Relaxed structures: Ba2Au4ZnGa3

In Ba2Au4ZnGa3, one Ga atom in 9 (4-fold site) was replaced by Al, Si or Pb. All runs used one cell of 30 atoms, in which the atoms and the lattice relaxed.

Ba2Au4ZnGa3 (C222), relaxed in r2SCAN:
{"group": "C222", "cell": {"a": 6.618, "b": 6.626, "c": 10.401}, "sites": [["Au", "2a", 0, 0, 0], ["Au", "2b", 0, 0.5, 0], ["Au", "4k", 0.25, 0.25, 0.6222], ["Ba", "4k", 0.25, 0.25, 0.2528], ["Ga", "2d", 0, 0, 0.5], ["Ga", "4k", 0.25, 0.25, 0.8805], ["Zn", "2c", 0, 0.5, 0.5]]}

Ba2Au4ZnGa3 (C222), relaxed in PBEsol:
{"group": "C222", "cell": {"a": 6.535, "b": 6.546, "c": 10.323}, "sites": [["Au", "2a", 0, 0, 0], ["Au", "2b", 0, 0.5, 0], ["Au", "4k", 0.25, 0.25, 0.3766], ["Ba", "4k", 0.25, 0.25, 0.7467], ["Ga", "2d", 0, 0, 0.5], ["Ga", "4k", 0.25, 0.25, 0.1214], ["Zn", "2c", 0, 0.5, 0.5]]}

Ba2Au4ZnGa3 (C222), relaxed in r2SCAN+rVV10:
{"group": "C222", "cell": {"a": 6.588, "b": 6.591, "c": 10.304}, "sites": [["Au", "2a", 0, 0, 0], ["Au", "2b", 0, 0.5, 0], ["Au", "4k", 0.25, 0.25, 0.3775], ["Ba", "4k", 0.25, 0.25, 0.747], ["Ga", "2d", 0, 0, 0.5], ["Ga", "4k", 0.25, 0.25, 0.12], ["Zn", "2c", 0, 0.5, 0.5]]}

Al substituting for Ga (4-fold site) in Ba2Au4ZnGa3 (C222), 1 in 9, relaxed in r2SCAN:
{"group": "C222", "cell": {"a": 6.607, "b": 19.826, "c": 10.448}, "sites": [["Al", "2d", 0, 0, 0.5], ["Au", "2a", 0, 0, 0], ["Au", "2b", 0, 0.5, 0], ["Au", "4g", 0, 0.1679, 0], ["Au", "4g", 0, 0.332, 0], ["Au", "4k", 0.25, 0.25, 0.3812], ["Au", "8l", 0.2462, 0.0814, 0.6227], ["Ba", "4k", 0.25, 0.25, 0.745], ["Ba", "8l", 0.2475, 0.4161, 0.2501], ["Ga", "4h", 0, 0.335, 0.5], ["Ga", "4k", 0.25, 0.25, 0.1221], ["Ga", "8l", 0.2492, 0.084, 0.881], ["Zn", "2c", 0, 0.5, 0.5], ["Zn", "4h", 0, 0.1646, 0.5]]}

Al substituting for Ga (4-fold site) in Ba2Au4ZnGa3 (C222), 1 in 9, relaxed in PBEsol:
{"group": "C222", "cell": {"a": 6.537, "b": 19.552, "c": 10.366}, "sites": [["Al", "2d", 0, 0, 0.5], ["Au", "2a", 0, 0, 0], ["Au", "2b", 0, 0.5, 0], ["Au", "4g", 0, 0.1683, 0], ["Au", "4g", 0, 0.3316, 0], ["Au", "4k", 0.25, 0.25, 0.3804], ["Au", "8l", 0.2468, 0.0814, 0.6246], ["Ba", "4k", 0.25, 0.25, 0.7441], ["Ba", "8l", 0.2478, 0.4162, 0.2505], ["Ga", "4h", 0, 0.3353, 0.5], ["Ga", "4k", 0.25, 0.25, 0.1252], ["Ga", "8l", 0.2493, 0.0843, 0.8796], ["Zn", "2c", 0, 0.5, 0.5], ["Zn", "4h", 0, 0.1645, 0.5]]}

Al substituting for Ga (4-fold site) in Ba2Au4ZnGa3 (C222), 1 in 9, relaxed in r2SCAN+rVV10:
{"group": "C222", "cell": {"a": 6.578, "b": 19.699, "c": 10.363}, "sites": [["Al", "2d", 0, 0, 0.5], ["Au", "2a", 0, 0, 0], ["Au", "2b", 0, 0.5, 0], ["Au", "4g", 0, 0.1681, 0], ["Au", "4g", 0, 0.3319, 0], ["Au", "4k", 0.25, 0.25, 0.3809], ["Au", "8l", 0.2466, 0.0815, 0.6235], ["Ba", "4k", 0.25, 0.25, 0.7448], ["Ba", "8l", 0.2475, 0.4161, 0.2501], ["Ga", "4h", 0, 0.3351, 0.5], ["Ga", "4k", 0.25, 0.25, 0.1232], ["Ga", "8l", 0.2492, 0.0841, 0.8806], ["Zn", "2c", 0, 0.5, 0.5], ["Zn", "4h", 0, 0.1646, 0.5]]}

Al substituting for Ga (4-fold site) in Ba2Au4ZnGa3 (C222), 1 in 9, relaxed in HSE06:
{"group": "C222", "cell": {"a": 6.632, "b": 19.915, "c": 10.5}, "sites": [["Al", "2d", 0, 0, 0.5], ["Au", "2a", 0, 0, 0], ["Au", "2b", 0, 0.5, 0], ["Au", "4g", 0, 0.168, 0], ["Au", "4g", 0, 0.3319, 0], ["Au", "4k", 0.25, 0.25, 0.3797], ["Au", "8l", 0.246, 0.0813, 0.6242], ["Ba", "4k", 0.25, 0.25, 0.7445], ["Ba", "8l", 0.2479, 0.4162, 0.2508], ["Ga", "4h", 0, 0.3351, 0.5], ["Ga", "4k", 0.25, 0.25, 0.1221], ["Ga", "8l", 0.2493, 0.0841, 0.8814], ["Zn", "2c", 0, 0.5, 0.5], ["Zn", "4h", 0, 0.1647, 0.5]]}

Si substituting for Ga (4-fold site) in Ba2Au4ZnGa3 (C222), 1 in 9, relaxed in r2SCAN:
{"group": "C222", "cell": {"a": 6.614, "b": 19.879, "c": 10.335}, "sites": [["Au", "2a", 0, 0, 0], ["Au", "2b", 0, 0.5, 0], ["Au", "4g", 0, 0.1673, 0], ["Au", "4g", 0, 0.3326, 0], ["Au", "4k", 0.25, 0.25, 0.3803], ["Au", "8l", 0.2421, 0.0802, 0.619], ["Ba", "4k", 0.25, 0.25, 0.7433], ["Ba", "8l", 0.2495, 0.083, 0.2531], ["Ga", "4h", 0, 0.3366, 0.5], ["Ga", "4k", 0.25, 0.25, 0.1215], ["Ga", "8l", 0.2495, 0.416, 0.8797], ["Si", "2d", 0, 0, 0.5], ["Zn", "2c", 0, 0.5, 0.5], ["Zn", "4h", 0, 0.1671, 0.5]]}

Si substituting for Ga (4-fold site) in Ba2Au4ZnGa3 (C222), 1 in 9, relaxed in PBEsol:
{"group": "C222", "cell": {"a": 6.54, "b": 19.626, "c": 10.25}, "sites": [["Au", "2a", 0, 0, 0], ["Au", "2b", 0, 0.5, 0], ["Au", "4g", 0, 0.1673, 0], ["Au", "4g", 0, 0.3326, 0], ["Au", "4k", 0.25, 0.25, 0.3793], ["Au", "8l", 0.2414, 0.0801, 0.6204], ["Ba", "4k", 0.25, 0.25, 0.7429], ["Ba", "8l", 0.2498, 0.0831, 0.2536], ["Ga", "4h", 0, 0.3366, 0.5], ["Ga", "4k", 0.25, 0.25, 0.1232], ["Ga", "8l", 0.2496, 0.416, 0.8778], ["Si", "2d", 0, 0, 0.5], ["Zn", "2c", 0, 0.5, 0.5], ["Zn", "4h", 0, 0.167, 0.5]]}

Si substituting for Ga (4-fold site) in Ba2Au4ZnGa3 (C222), 1 in 9, relaxed in r2SCAN+rVV10:
{"group": "C222", "cell": {"a": 6.574, "b": 19.772, "c": 10.259}, "sites": [["Au", "2a", 0, 0, 0], ["Au", "2b", 0, 0.5, 0], ["Au", "4g", 0, 0.1673, 0], ["Au", "4g", 0, 0.3326, 0], ["Au", "4k", 0.25, 0.25, 0.3797], ["Au", "8l", 0.2424, 0.0803, 0.6199], ["Ba", "4k", 0.25, 0.25, 0.7432], ["Ba", "8l", 0.2497, 0.0831, 0.2532], ["Ga", "4h", 0, 0.3365, 0.5], ["Ga", "4k", 0.25, 0.25, 0.122], ["Ga", "8l", 0.2496, 0.416, 0.8792], ["Si", "2d", 0, 0, 0.5], ["Zn", "2c", 0, 0.5, 0.5], ["Zn", "4h", 0, 0.1671, 0.5]]}

Si substituting for Ga (4-fold site) in Ba2Au4ZnGa3 (C222), 1 in 9, relaxed in HSE06:
{"group": "C222", "cell": {"a": 6.635, "b": 19.995, "c": 10.366}, "sites": [["Au", "2a", 0, 0, 0], ["Au", "2b", 0, 0.5, 0], ["Au", "4g", 0, 0.1677, 0], ["Au", "4g", 0, 0.3323, 0], ["Au", "4k", 0.25, 0.25, 0.3795], ["Au", "8l", 0.2416, 0.0799, 0.6206], ["Ba", "4k", 0.25, 0.25, 0.742], ["Ba", "8l", 0.2488, 0.0827, 0.254], ["Ga", "4h", 0, 0.3369, 0.5], ["Ga", "4k", 0.25, 0.25, 0.1218], ["Ga", "8l", 0.2494, 0.4157, 0.8804], ["Si", "2d", 0, 0, 0.5], ["Zn", "2c", 0, 0.5, 0.5], ["Zn", "4h", 0, 0.1668, 0.5]]}

Pb substituting for Ga (4-fold site) in Ba2Au4ZnGa3 (C222), 1 in 9, relaxed in r2SCAN:
{"group": "C222", "cell": {"a": 6.689, "b": 20.087, "c": 10.381}, "sites": [["Au", "2a", 0, 0, 0], ["Au", "2b", 0, 0.5, 0], ["Au", "4g", 0, 0.1689, 0], ["Au", "4g", 0, 0.3315, 0], ["Au", "4k", 0.25, 0.25, 0.3781], ["Au", "8l", 0.2312, 0.4112, 0.6324], ["Ba", "4k", 0.25, 0.25, 0.7465], ["Ba", "8l", 0.2499, 0.4154, 0.2484], ["Ga", "4h", 0, 0.3321, 0.5], ["Ga", "4k", 0.25, 0.25, 0.1209], ["Ga", "8l", 0.2497, 0.4155, 0.8856], ["Pb", "2d", 0, 0, 0.5], ["Zn", "2c", 0, 0.5, 0.5], ["Zn", "4h", 0, 0.1667, 0.5]]}

Pb substituting for Ga (4-fold site) in Ba2Au4ZnGa3 (C222), 1 in 9, relaxed in PBEsol:
{"group": "C222", "cell": {"a": 6.586, "b": 19.781, "c": 10.363}, "sites": [["Au", "2a", 0, 0, 0], ["Au", "2b", 0, 0.5, 0], ["Au", "4g", 0, 0.1694, 0], ["Au", "4g", 0, 0.3309, 0], ["Au", "4k", 0.25, 0.25, 0.378], ["Au", "8l", 0.2317, 0.4116, 0.6337], ["Ba", "4k", 0.25, 0.25, 0.7455], ["Ba", "8l", 0.2498, 0.4155, 0.2482], ["Ga", "4h", 0, 0.3323, 0.5], ["Ga", "4k", 0.25, 0.25, 0.1243], ["Ga", "8l", 0.2499, 0.4152, 0.8843], ["Pb", "2d", 0, 0, 0.5], ["Zn", "2c", 0, 0.5, 0.5], ["Zn", "4h", 0, 0.1661, 0.5]]}

Pb substituting for Ga (4-fold site) in Ba2Au4ZnGa3 (C222), 1 in 9, relaxed in r2SCAN+rVV10:
{"group": "C222", "cell": {"a": 6.634, "b": 19.943, "c": 10.334}, "sites": [["Au", "2a", 0, 0, 0], ["Au", "2b", 0, 0.5, 0], ["Au", "4g", 0, 0.1691, 0], ["Au", "4g", 0, 0.3312, 0], ["Au", "4k", 0.25, 0.25, 0.3782], ["Au", "8l", 0.2316, 0.4114, 0.6326], ["Ba", "4k", 0.25, 0.25, 0.7462], ["Ba", "8l", 0.25, 0.0845, 0.2486], ["Ga", "4h", 0, 0.3321, 0.5], ["Ga", "4k", 0.25, 0.25, 0.1224], ["Ga", "8l", 0.2498, 0.4154, 0.8851], ["Pb", "2d", 0, 0, 0.5], ["Zn", "2c", 0, 0.5, 0.5], ["Zn", "4h", 0, 0.1665, 0.5]]}

Pb substituting for Ga (4-fold site) in Ba2Au4ZnGa3 (C222), 1 in 9, relaxed in HSE06:
{"group": "C222", "cell": {"a": 6.768, "b": 20.237, "c": 10.329}, "sites": [["Au", "2a", 0, 0, 0], ["Au", "2b", 0, 0.5, 0], ["Au", "4g", 0, 0.1696, 0], ["Au", "4g", 0, 0.3308, 0], ["Au", "4k", 0.25, 0.25, 0.3783], ["Au", "8l", 0.2321, 0.4118, 0.6338], ["Ba", "4k", 0.25, 0.25, 0.7455], ["Ba", "8l", 0.25, 0.0843, 0.2483], ["Ga", "4h", 0, 0.3329, 0.5], ["Ga", "4k", 0.25, 0.25, 0.1211], ["Ga", "8l", 0.2499, 0.4151, 0.8879], ["Pb", "2d", 0, 0, 0.5], ["Zn", "2c", 0, 0.5, 0.5], ["Zn", "4h", 0, 0.1661, 0.5]]}
